Relaxed structures: Nb3Ir

In Nb3Ir, one Nb atom in 24 was replaced by Al or Sr. All runs used one cell of 32 atoms, in which the atoms and the lattice relaxed.

Al substituting for Nb in Nb3Ir (Pm-3n), 1 in 24, relaxed in r2SCAN (VASP):
{"group": "I-4m2", "cell": {"a": 10.256, "c": 10.309}, "sites": [["Al", "2d", 0, 0.5, 0.75], ["Ir", "8i", 0, 0.2489, 0.3749], ["Ir", "8i", 0, 0.251, 0.8762], ["Nb", "2a", 0, 0, 0], ["Nb", "2b", 0, 0, 0.5], ["Nb", "2c", 0, 0.5, 0.25], ["Nb", "4e", 0, 0, 0.2498], ["Nb", "4f", 0, 0.5, 0.0057], ["Nb", "16j", 0.1242, 0.2533, 0.6263], ["Nb", "16j", 0.1261, 0.2499, 0.1264]]}

Al substituting for Nb in Nb3Ir (Pm-3n), 1 in 24, relaxed in PBEsol (Quantum ESPRESSO):
{"group": "I-4m2", "cell": {"a": 10.184, "c": 10.227}, "sites": [["Al", "2d", 0, 0.5, 0.75], ["Ir", "8i", 0, 0.2488, 0.375], ["Ir", "8i", 0, 0.2505, 0.876], ["Nb", "2a", 0, 0, 0], ["Nb", "2b", 0, 0, 0.5], ["Nb", "2c", 0, 0.5, 0.25], ["Nb", "4e", 0, 0, 0.2498], ["Nb", "4f", 0, 0.5, 0.0054], ["Nb", "16j", 0.1243, 0.2531, 0.6263], ["Nb", "16j", 0.126, 0.25, 0.1263]]}

Sr substituting for Nb in Nb3Ir (Pm-3n), 1 in 24, relaxed in r2SCAN (VASP):
{"group": "I-4m2", "cell": {"a": 10.353, "c": 10.358}, "sites": [["Ir", "8i", 0, 0.2403, 0.879], ["Ir", "8i", 0, 0.2491, 0.3747], ["Nb", "2a", 0, 0, 0], ["Nb", "2b", 0, 0, 0.5], ["Nb", "2c", 0, 0.5, 0.25], ["Nb", "4e", 0, 0, 0.25], ["Nb", "4f", 0, 0.5, 0.011], ["Nb", "16j", 0.1254, 0.2504, 0.1256], ["Nb", "16j", 0.126, 0.2456, 0.6242], ["Sr", "2d", 0, 0.5, 0.75]]}

Sr substituting for Nb in Nb3Ir (Pm-3n), 1 in 24, relaxed in PBEsol (Quantum ESPRESSO):
{"group": "I-4m2", "cell": {"a": 10.274, "c": 10.27}, "sites": [["Ir", "8i", 0, 0.2404, 0.8786], ["Ir", "8i", 0, 0.2494, 0.375], ["Nb", "2a", 0, 0, 0], ["Nb", "2b", 0, 0, 0.5], ["Nb", "2c", 0, 0.5, 0.25], ["Nb", "4e", 0, 0, 0.2504], ["Nb", "4f", 0, 0.5, 0.0099], ["Nb", "16j", 0.1254, 0.2507, 0.1255], ["Nb", "16j", 0.1261, 0.2457, 0.6244], ["Sr", "2d", 0, 0.5, 0.75]]}
